Monoclinic Nb3TaS4Se4 from first principles

This crystal was built from W3MoS4Se4 (Pm; itself made from WS2 by substitution) by replacing W by Nb, then replacing Mo by Ta.

How was it computed?
VASP relaxed the cell in PBE+D3(BJ), with PBE PAW potentials (S, Se, Nb_sv, Ta_pv), a 450 eV cutoff, Gaussian smearing of 0.1 eV.

Computing times, on virtual CPUs of a shared server
Method | k-points | One run
PBE+D3(BJ) (VASP) | 5×9×3 | 4.3 min on 2 CPUs
r2SCAN+rVV10 (VASP) | 5×9×3 | 7.6 min on 4 CPUs
One run is the wall time to compute the 12-atom cell from scratch, at fixed geometry with those k-points, plus any analysis of its bands, orbitals and charges, which differs between methods.

The density of states is a broadened average over interpolated bands, and can be 20% or more from the value at the Fermi level itself. The orbitals' densities at the program's own Fermi level add up to more than the PBE+D3(BJ) density of states. Two such values in three are over 10% too low, and some by half. The formation energy's elemental references include the S8 molecule.

Where are the atoms?
Monoclinic, Pm (No. 6), with a = 5.839 Å, b = 3.363 Å, c = 12.298 Å, β = 90.1°
S 1b (0.167, 1/2, 0.1188), 1b (0.833, 1/2, 0.8830), 1b (0.168, 1/2, 0.3748), 1a (0.336, 0, 0.8808)
Se 1b (0.836, 1/2, 0.6170), 1a (0.334, 0, 0.6203), 1a (0.663, 0, 0.1115), 1a (0.664, 0, 0.3819)
Ta 1b (0.162, 1/2, 0.7605)
Nb 1b (0.846, 1/2, 0.2465), 1a (0.319, 0, 0.2468), 1a (0.674, 0, 0.7581)

What does the calculation predict?
Property | PBE+D3(BJ)
Formation energy (eV/atom) | −1.000
Volume per atom (Å³) | 20.12
Density of states within 0.4 eV of E_F (states/eV per atom) | 0.65

It has no band gap in PBE+D3(BJ). The tight-binding model GFN1-xTB has no result, as it relaxes the crystal to another structure.